Relaxed structures: Pt3ZrTeSe7

In Pt3ZrTeSe7 at 1 GPa, every Zr atom was replaced by Ti, Mo or Hf. Each began in the structure of Pt3ZrTeSe7, and the atoms and the lattice relaxed at 1 GPa within its symmetry.

Pt3ZrTeSe7 (P3m1), at 1 GPa, relaxed in r2SCAN+rVV10 (VASP):
{"group": "P3m1", "cell": {"a": 3.777, "c": 21.639}, "sites": [["Pt", "1a", 0, 0, 0.0066], ["Pt", "1a", 0, 0, 0.2368], ["Pt", "1a", 0, 0, 0.7586], ["Se", "1b", "1/3", "2/3", 0.0656], ["Se", "1b", "1/3", "2/3", 0.2959], ["Se", "1b", "1/3", "2/3", 0.5689], ["Se", "1c", "2/3", "1/3", 0.1784], ["Se", "1c", "2/3", "1/3", 0.4231], ["Se", "1c", "2/3", "1/3", 0.6971], ["Se", "1c", "2/3", "1/3", 0.9479], ["Te", "1b", "1/3", "2/3", 0.8249], ["Zr", "1a", 0, 0, 0.4962]]}

Pt3TiTeSe7 (P3m1), at 1 GPa, relaxed in r2SCAN+rVV10 (VASP):
{"group": "P3m1", "cell": {"a": 3.729, "c": 21.626}, "sites": [["Pt", "1a", 0, 0, 0.0089], ["Pt", "1a", 0, 0, 0.2448], ["Pt", "1a", 0, 0, 0.7485], ["Se", "1b", "1/3", "2/3", 0.069], ["Se", "1b", "1/3", "2/3", 0.305], ["Se", "1b", "1/3", "2/3", 0.5623], ["Se", "1c", "2/3", "1/3", 0.1852], ["Se", "1c", "2/3", "1/3", 0.4287], ["Se", "1c", "2/3", "1/3", 0.6863], ["Se", "1c", "2/3", "1/3", 0.9489], ["Te", "1b", "1/3", "2/3", 0.8168], ["Ti", "1a", 0, 0, 0.4956]]}

Pt3TiTeSe7 (P3m1), at 1 GPa, relaxed in rev-vdW-DF2 (VASP):
{"group": "P3m1", "cell": {"a": 3.76, "c": 20.893}, "sites": [["Pt", "1a", 0, 0, 0.0068], ["Pt", "1a", 0, 0, 0.2429], ["Pt", "1a", 0, 0, 0.7517], ["Se", "1b", "1/3", "2/3", 0.0694], ["Se", "1b", "1/3", "2/3", 0.3053], ["Se", "1b", "1/3", "2/3", 0.5655], ["Se", "1c", "2/3", "1/3", 0.181], ["Se", "1c", "2/3", "1/3", 0.427], ["Se", "1c", "2/3", "1/3", 0.6871], ["Se", "1c", "2/3", "1/3", 0.9446], ["Te", "1b", "1/3", "2/3", 0.8224], ["Ti", "1a", 0, 0, 0.4964]]}

Pt3MoTeSe7 (P3m1), at 1 GPa, relaxed in r2SCAN+rVV10 (VASP):
{"group": "P3m1", "cell": {"a": 3.692, "c": 21.825}, "sites": [["Mo", "1a", 0, 0, 0.4955], ["Pt", "1a", 0, 0, 0.01], ["Pt", "1a", 0, 0, 0.2489], ["Pt", "1a", 0, 0, 0.7432], ["Se", "1b", "1/3", "2/3", 0.0703], ["Se", "1b", "1/3", "2/3", 0.3094], ["Se", "1b", "1/3", "2/3", 0.5637], ["Se", "1c", "2/3", "1/3", 0.1888], ["Se", "1c", "2/3", "1/3", 0.4276], ["Se", "1c", "2/3", "1/3", 0.6808], ["Se", "1c", "2/3", "1/3", 0.9494], ["Te", "1b", "1/3", "2/3", 0.8124]]}

Pt3MoTeSe7 (P3m1), at 1 GPa, relaxed in rev-vdW-DF2 (VASP):
{"group": "P3m1", "cell": {"a": 3.725, "c": 21.053}, "sites": [["Mo", "1a", 0, 0, 0.4962], ["Pt", "1a", 0, 0, 0.0076], ["Pt", "1a", 0, 0, 0.2457], ["Pt", "1a", 0, 0, 0.7479], ["Se", "1b", "1/3", "2/3", 0.0706], ["Se", "1b", "1/3", "2/3", 0.3086], ["Se", "1b", "1/3", "2/3", 0.5669], ["Se", "1c", "2/3", "1/3", 0.1834], ["Se", "1c", "2/3", "1/3", 0.4259], ["Se", "1c", "2/3", "1/3", 0.6829], ["Se", "1c", "2/3", "1/3", 0.9448], ["Te", "1b", "1/3", "2/3", 0.8195]]}

Pt3HfTeSe7 (P3m1), at 1 GPa, relaxed in r2SCAN+rVV10 (VASP):
{"group": "P3m1", "cell": {"a": 3.765, "c": 21.838}, "sites": [["Hf", "1a", 0, 0, 0.4959], ["Pt", "1a", 0, 0, 0.0075], ["Pt", "1a", 0, 0, 0.2369], ["Pt", "1a", 0, 0, 0.7579], ["Se", "1b", "1/3", "2/3", 0.0662], ["Se", "1b", "1/3", "2/3", 0.2957], ["Se", "1b", "1/3", "2/3", 0.5665], ["Se", "1c", "2/3", "1/3", 0.1788], ["Se", "1c", "2/3", "1/3", 0.4248], ["Se", "1c", "2/3", "1/3", 0.6967], ["Se", "1c", "2/3", "1/3", 0.949], ["Te", "1b", "1/3", "2/3", 0.8241]]}

Pt3HfTeSe7 (P3m1), at 1 GPa, relaxed in rev-vdW-DF2 (VASP):
{"group": "P3m1", "cell": {"a": 3.793, "c": 21.207}, "sites": [["Hf", "1a", 0, 0, 0.4963], ["Pt", "1a", 0, 0, 0.006], ["Pt", "1a", 0, 0, 0.2357], ["Pt", "1a", 0, 0, 0.7599], ["Se", "1b", "1/3", "2/3", 0.0669], ["Se", "1b", "1/3", "2/3", 0.2964], ["Se", "1b", "1/3", "2/3", 0.5696], ["Se", "1c", "2/3", "1/3", 0.1756], ["Se", "1c", "2/3", "1/3", 0.4227], ["Se", "1c", "2/3", "1/3", 0.6969], ["Se", "1c", "2/3", "1/3", 0.9457], ["Te", "1b", "1/3", "2/3", 0.8282]]}
